Relaxed structures: Ta2NbC3

A uniaxial stress strained Ta2NbC3 along [0001]. Positive strain is tensile. The atoms and the rest of the lattice relaxed, so that the only stress is the imposed one.

Ta2NbC3 (P-6m2), -1% uniaxial strain along [0001], relaxed in r2SCAN (VASP) (doubtful: the k-mesh, or the interpolation on it, may be too coarse):
{"group": "P-6m2", "cell": {"a": 3.72, "c": 13.074}, "sites": [["C", "1b", 0, 0, 0.5], ["C", "1c", "1/3", "2/3", 0], ["C", "2g", 0, 0, 0.166], ["C", "2h", "1/3", "2/3", 0.3333], ["Nb", "2g", 0, 0, 0.3331], ["Ta", "1a", 0, 0, 0], ["Ta", "1d", "1/3", "2/3", 0.5], ["Ta", "2h", "1/3", "2/3", 0.1669]]}

Ta2NbC3 (P-6m2), -1% uniaxial strain along [0001], relaxed in PBEsol (VASP) (doubtful: the k-mesh, or the interpolation on it, may be too coarse):
{"group": "P-6m2", "cell": {"a": 3.703, "c": 12.978}, "sites": [["C", "1b", 0, 0, 0.5], ["C", "1c", "1/3", "2/3", 0], ["C", "2g", 0, 0, 0.1663], ["C", "2h", "1/3", "2/3", 0.3333], ["Nb", "2g", 0, 0, 0.3332], ["Ta", "1a", 0, 0, 0], ["Ta", "1d", "1/3", "2/3", 0.5], ["Ta", "2h", "1/3", "2/3", 0.1669]]}

Ta2NbC3 (P-6m2), -2% uniaxial strain along [0001], relaxed in r2SCAN (VASP) (doubtful: the k-mesh, or the interpolation on it, may be too coarse):
{"group": "P-6m2", "cell": {"a": 3.728, "c": 12.942}, "sites": [["C", "1b", 0, 0, 0.5], ["C", "1c", "1/3", "2/3", 0], ["C", "2g", 0, 0, 0.1661], ["C", "2h", "1/3", "2/3", 0.3333], ["Nb", "2g", 0, 0, 0.3332], ["Ta", "1a", 0, 0, 0], ["Ta", "1d", "1/3", "2/3", 0.5], ["Ta", "2h", "1/3", "2/3", 0.1669]]}

Ta2NbC3 (P-6m2), -2% uniaxial strain along [0001], relaxed in PBEsol (VASP) (doubtful: the k-mesh, or the interpolation on it, may be too coarse):
{"group": "P-6m2", "cell": {"a": 3.71, "c": 12.847}, "sites": [["C", "1b", 0, 0, 0.5], ["C", "1c", "1/3", "2/3", 0], ["C", "2g", 0, 0, 0.1663], ["C", "2h", "1/3", "2/3", 0.3333], ["Nb", "2g", 0, 0, 0.3332], ["Ta", "1a", 0, 0, 0], ["Ta", "1d", "1/3", "2/3", 0.5], ["Ta", "2h", "1/3", "2/3", 0.1669]]}

Ta2NbC3 (P-6m2), -3% uniaxial strain along [0001], relaxed in r2SCAN (VASP) (doubtful: the k-mesh, or the interpolation on it, may be too coarse):
{"group": "P-6m2", "cell": {"a": 3.735, "c": 12.81}, "sites": [["C", "1b", 0, 0, 0.5], ["C", "1c", "1/3", "2/3", 0], ["C", "2g", 0, 0, 0.1662], ["C", "2h", "1/3", "2/3", 0.3333], ["Nb", "2g", 0, 0, 0.3332], ["Ta", "1a", 0, 0, 0], ["Ta", "1d", "1/3", "2/3", 0.5], ["Ta", "2h", "1/3", "2/3", 0.1669]]}

Ta2NbC3 (P-6m2), -3% uniaxial strain along [0001], relaxed in PBEsol (VASP) (doubtful: the k-mesh, or the interpolation on it, may be too coarse):
{"group": "P-6m2", "cell": {"a": 3.717, "c": 12.716}, "sites": [["C", "1b", 0, 0, 0.5], ["C", "1c", "1/3", "2/3", 0], ["C", "2g", 0, 0, 0.1664], ["C", "2h", "1/3", "2/3", 0.3334], ["Nb", "2g", 0, 0, 0.3332], ["Ta", "1a", 0, 0, 0], ["Ta", "1d", "1/3", "2/3", 0.5], ["Ta", "2h", "1/3", "2/3", 0.1669]]}

Ta2NbC3 (P-6m2), -3% uniaxial strain along [0001], other dimensions held, relaxed in r2SCAN (VASP) (doubtful: the k-mesh, or the interpolation on it, may be too coarse):
{"group": "P-6m2", "cell": {"a": 3.711, "c": 12.81}, "sites": [["C", "1b", 0, 0, 0.5], ["C", "1c", "1/3", "2/3", 0], ["C", "2g", 0, 0, 0.1662], ["C", "2h", "1/3", "2/3", 0.3333], ["Nb", "2g", 0, 0, 0.3332], ["Ta", "1a", 0, 0, 0], ["Ta", "1d", "1/3", "2/3", 0.5], ["Ta", "2h", "1/3", "2/3", 0.1669]]}

Ta2NbC3 (P-6m2), -3% uniaxial strain along [0001], other dimensions held, relaxed in PBEsol (VASP) (doubtful: the k-mesh, or the interpolation on it, may be too coarse):
{"group": "P-6m2", "cell": {"a": 3.696, "c": 12.716}, "sites": [["C", "1b", 0, 0, 0.5], ["C", "1c", "1/3", "2/3", 0], ["C", "2g", 0, 0, 0.1664], ["C", "2h", "1/3", "2/3", 0.3334], ["Nb", "2g", 0, 0, 0.3332], ["Ta", "1a", 0, 0, 0], ["Ta", "1d", "1/3", "2/3", 0.5], ["Ta", "2h", "1/3", "2/3", 0.1669]]}
